Relaxed structures: La2NiTiS6

In La2NiTiS6, every Ni atom was replaced by Mn, Fe, Cu or Pt. Each began in the structure of La2NiTiS6, and the atoms and the lattice relaxed within its symmetry.

La2PtTiS6 (Fm-3m), held on the lattice of La2NiTiS6, relaxed in PBEsol (VASP):
{"group": "Fm-3m", "cell": {"a": 9.148}, "sites": [["La", "8c", 0.25, 0.25, 0.25], ["Pt", "4b", 0, 0, 0.5], ["S", "24e", 0, 0, 0.2493], ["Ti", "4a", 0, 0, 0]]}
